Crystal record: Ti5Cr2C2N5 (R3m)

The starting structure is that of TiN (Fm-3m), with 2/7 of the Ti replaced by Cr and 2/7 of the N replaced by C in one ordered arrangement.

Method
Structure relaxed by PBEsol in our DFT code. Also run on that structure: r2SCAN (VASP). Relaxed separately: the machine-learned potential MACE-MPA-0.

Computing times, on virtual CPUs of a shared AMD EPYC server
Method | k-points | One run
PBEsol (our DFT code) | 13×13×13 | 2.4 min on 6 CPUs
r2SCAN (VASP) | 13×13×13 | not given
MS-PBEl (VASP) | 13×13×13 | not given
HSE06 (our DFT code) | 7×7×7 | 1.8 min on 12 CPUs
HSE12 (our DFT code) | 7×7×7 | 1.7 min on 12 CPUs
MACE-MPA-0 | n/a | under 1 s on 1 CPU
One run is the wall time to compute the 14-atom cell from scratch, at fixed geometry with those k-points, plus any analysis of its bands, orbitals and charges, which differs between methods.

The formation energy's elemental references include diamond-cubic C. The density of states is a broadened average over interpolated bands, and can be 20% or more from the value at the Fermi level itself. Bulk Ti5Cr2C2N5 was computed with parallel spins. At its relaxed geometry under PBEsol, the lower of two antiparallel starts ends within 15 meV per magnetic atom, so the true order is left open.

Structure
The crystal is trigonal (R3m). Its primitive cell in POSCAR format:
Ti5Cr2C2N5
1.0
1.4907 2.582 0
-1.4907 2.582 0
0 -1.7214 16.6702
C N Ti Cr
2 5 5 2
Direct
0.6465 0.6465 0.9395
0.9292 0.9292 0.7875
0.2131 0.2131 0.6394
0.498 0.498 0.4941
0.7835 0.7835 0.3504
0.0724 0.0724 0.2173
0.3588 0.3588 0.0765
0.2876 0.2876 0.8628
0.5717 0.5717 0.715
0.8555 0.8555 0.5665
0.1407 0.1407 0.422
0.715 0.715 0.1449
0.0006 0.0006 0.0019
0.4274 0.4274 0.2823

Stability
At 0 K, MACE-MPA-0 finds no imaginary vibration in a supercell of 56 atoms.

Properties
Property | Method and value
Formation energy (eV/atom) | PBEsol gives −1.272, MACE-MPA-0 gives −1.181
Bulk modulus (GPa) | MACE-MPA-0 gives 246
Density of states within 0.4 eV of E_F (states/eV per atom) | PBEsol gives 0.45, r2SCAN gives 0.32

PBEsol+DMFT in the program w2dynamics has no result, as it moved more charge than its fixed density allows.